Computed properties of BaMgSeTe (R3m)

This crystal was modelled from BaMgSTe (R3m; itself made from CaMgS2 by substitution) by replacing S by Se.

The geometry is from PBE (Quantum ESPRESSO, 80 Ry cutoff) under symmetry constraints. Single-point runs followed with the hybrid HSE06 (VASP) and GLLB-SC (GPAW). Values from the machine-learned potential SevenNet-l3i5+D3(BJ) follow a separate relaxation.

Computing times, on virtual CPUs of a shared server
Method | k-points | One run
PBE (Quantum ESPRESSO) | 8×8×8 | 2.7 min on 4 CPUs
GLLB-SC (GPAW) | 8×8×8 | not given
HSE06 (VASP) | 5×5×5 | not given
SevenNet-l3i5+D3(BJ) | n/a | under 1 s on 1 CPU
One run is the wall time to compute the 4-atom cell from scratch, at fixed geometry with those k-points, plus any analysis of its bands, orbitals and charges, which differs between methods.

Spin-orbit coupling is left out of the properties listed below, though the crystal holds Te.

The crystal is trigonal (R3m). Its primitive cell in POSCAR format:
BaMgSeTe
1.0
-2.2328 3.8674 0
2.2328 3.8674 0
2.2328 -1.2891 -7.2941
Mg Se Te Ba
1 1 1 1
Direct
0.9943 0.5028 0.4915
0.5254 0.2373 0.2881
0.4669 0.7665 0.7004
0.0134 0.9933 0.02

Ba has 3 Se at 3.24 and 3 Te at 3.48 Å; Mg has 3 Se at 2.97 and 3 Te at 2.99 Å.

At 0 K, SevenNet-l3i5+D3(BJ) finds no imaginary vibration in a supercell of 16 atoms.

Property | Method and value
Band gap (eV) | PBE gives 1.70, HSE06 gives 2.48, GLLB-SC gives 3.36
Formation energy (eV/atom) | PBE gives −1.383, SevenNet-l3i5+D3(BJ) gives −1.447
Volume per atom (Å³) | PBE gives 31.49, SevenNet-l3i5+D3(BJ) gives 29.72
Bulk modulus (GPa) | SevenNet-l3i5+D3(BJ) gives 44
Harmonic-mean electron mass (m_e) | GLLB-SC gives 0.425
Harmonic-mean hole mass (m_e) | GLLB-SC gives 0.50

In PBE the gap is direct.